Relaxed structures: GaAl3N4

In GaAl3N4, one Al atom in 12 (site 2 of 6) was replaced by Sc or Zn. All runs used one cell of 32 atoms, in which the atoms and the lattice relaxed.

GaAl3N4 (Pm), relaxed in PBEsol (VASP):
{"group": "Pm", "cell": {"a": 5.042, "b": 3.13, "c": 10.838, "beta": 90.02}, "sites": [["Al", "1a", 0.4992, 0, 0.0849], ["Al", "1a", 0.4996, 0, 0.5819], ["Al", "1a", 0.999, 0, 0.4145], ["Al", "1b", 0.4985, 0.5, 0.3333], ["Al", "1b", 0.5003, 0.5, 0.8334], ["Al", "1b", 0.9993, 0.5, 0.1684], ["Ga", "1a", 0.0022, 0, 0.9189], ["Ga", "1b", 0.0017, 0.5, 0.6648], ["N", "1a", 0.378, 0, 0.4158], ["N", "1a", 0.3894, 0, 0.9175], ["N", "1a", 0.8753, 0, 0.5782], ["N", "1a", 0.8772, 0, 0.0886], ["N", "1b", 0.3781, 0.5, 0.167], ["N", "1b", 0.389, 0.5, 0.6663], ["N", "1b", 0.8751, 0.5, 0.8332], ["N", "1b", 0.878, 0.5, 0.3334]]}

Sc substituting for Al (site 2 of 6) in GaAl3N4 (Pm), 1 in 12, relaxed in PBEsol (VASP):
32
Lattice="-5.0612 3.1557 0.0019 5.0612 3.1557 -0.0019 0.004 -3.1557 -10.9268" pbc="T T T"
N -1.964 0.001 -10.005
Ga -0.007 -0.019 -9.993
N 3.097 -0.001 -10.007
Ga -0.007 3.175 -9.993
N 0.639 -1.578 -9.058
Al -2.53 1.578 -9.091
N 0.637 1.578 -9.108
Al 2.533 1.578 -9.099
N -1.965 1.578 -7.274
Ga -0.006 1.578 -7.282
N 3.099 1.578 -7.281
Ga -0.002 -1.578 -7.243
Al -2.525 -0.003 -6.367
Al 2.537 0.003 -6.368
N 0.637 0.018 -6.346
N 0.637 3.138 -6.346
N -1.903 -0.014 -4.558
Al 0.011 0.005 -4.577
N -1.903 3.17 -4.558
Al 0.011 3.151 -4.577
N 0.68 4.734 -3.808
Al -2.487 1.578 -3.683
Al 2.511 1.578 -3.659
N 0.582 1.578 -3.649
Sc 0.055 4.734 -1.856
N -1.962 1.578 -1.823
Al -0.007 1.578 -1.823
N 3.051 1.578 -1.842
N 0.639 3.058 -0.878
Al 2.528 3.137 -0.9
Al -2.534 3.175 -0.899
N -4.422 3.254 -0.876

Zn substituting for Al (site 2 of 6) in GaAl3N4 (Pm), 1 in 12, relaxed in PBEsol (VASP):
32
Lattice="-5.0553 3.1291 -0.0091 5.0553 3.1291 0.0091 -0.0196 -3.1291 -10.9027" pbc="T T T"
N -1.975 -0.003 -9.997
Ga -0.022 -0.008 -10.005
N 3.08 0.003 -9.988
Ga -0.022 3.137 -10.005
N 0.623 -1.565 -9.051
Al -2.537 1.565 -9.082
N 0.623 1.565 -9.081
Al 2.52 1.565 -9.068
N -1.977 1.565 -7.269
Ga -0.023 1.565 -7.253
N 3.08 1.565 -7.256
Ga -0.02 -1.565 -7.231
Al -2.538 0.001 -6.346
N 0.62 0.01 -6.315
Al 2.517 -0.001 -6.337
N 0.62 3.119 -6.315
N -1.919 -0.003 -4.547
Al -0.007 -0.002 -4.535
N -1.919 3.132 -4.547
Al -0.007 3.131 -4.535
N 0.637 4.694 -3.738
Al -2.527 1.565 -3.642
N 0.594 1.565 -3.649
Al 2.515 1.565 -3.643
Al 0.001 1.565 -1.854
Zn -0.01 4.694 -1.867
N -1.913 1.565 -1.828
N 3.024 1.565 -1.825
Al -2.518 3.121 -0.915
N 0.64 3.067 -0.904
Al 2.537 3.137 -0.906
N -4.416 3.192 -0.913
